Computed properties of Cs3RbAs4O8 (Pm)

This crystal was modelled from KAsO2 (Pbcm) by replacing K by Cs, then replacing Cs by Rb, then replacing 75% of the Rb by Cs in an ordered pattern.

VASP relaxed the cell in r2SCAN, with PBE PAW potentials (O, As, Rb_sv, Cs_sv), a 520 eV cutoff, Gaussian smearing of 0.02 eV. That geometry also served for the hybrid HSE06@PBE (GPAW). A copy was also relaxed with PBEsol (Quantum ESPRESSO).

Computing times, on virtual CPUs of a shared server
Method | k-points | One run
r2SCAN (VASP) | 3×3×5 | not given
r2SCAN (GPAW) | 3×3×5 | 12 min on 8 CPUs
PBEsol (Quantum ESPRESSO) | 3×3×5 | not given
SCAN (VASP) | 3×3×5 | not given
HSE06@PBE (GPAW) | 2×2×3 | 3.2 min on 6 CPUs
One run is the wall time to compute the 16-atom cell from scratch, at fixed geometry with those k-points, plus any analysis of its bands, orbitals and charges, which differs between methods.

The crystal is monoclinic (Pm). Its primitive cell in extended XYZ format, in Å:
16
Lattice="0.1907 0 7.7064 -8.1834 0 -0.2012 0 -5.5791 0" pbc="T T T"
O -6.054 -2.788 1.898
O -1.98 -5.57 5.584
O -1.98 -2.798 5.584
O -6.054 -0.002 1.898
O -4.277 -1.395 5.496
O -0.167 -1.395 1.92
O -7.836 -4.184 5.509
O -3.781 -4.184 2.118
Cs -3.136 -1.395 2.665
Cs -0.714 -4.184 2.739
Cs -7.213 -1.395 4.732
Rb -4.766 -4.184 4.912
As -2.866 -1.395 6.44
As -5.128 -4.184 1.089
As -1.141 -4.184 6.525
As -6.849 -1.395 0.932

Method | Band gap (eV) | Formation energy (eV/atom) | Volume per atom (Å³) | Harmonic-mean electron mass (m_e)
r2SCAN | 4.24 | −1.657 | 21.98 | n/a
HSE06@PBE | 5.16 | n/a | n/a | n/a
PBEsol | 3.71 | −1.511 | 21.58 | 2.447

In r2SCAN the gap is direct; the valence edge is mainly O p; the conduction edge is mainly O p and As p.

At 0 K, the machine-learned potential MACE-MPA-0+D3(BJ) finds no imaginary vibration in a supercell of 32 atoms. Its r2SCAN energy of mixing from RbAsO2 and CsAsO2 in the Pbcm structure is +4 meV/atom.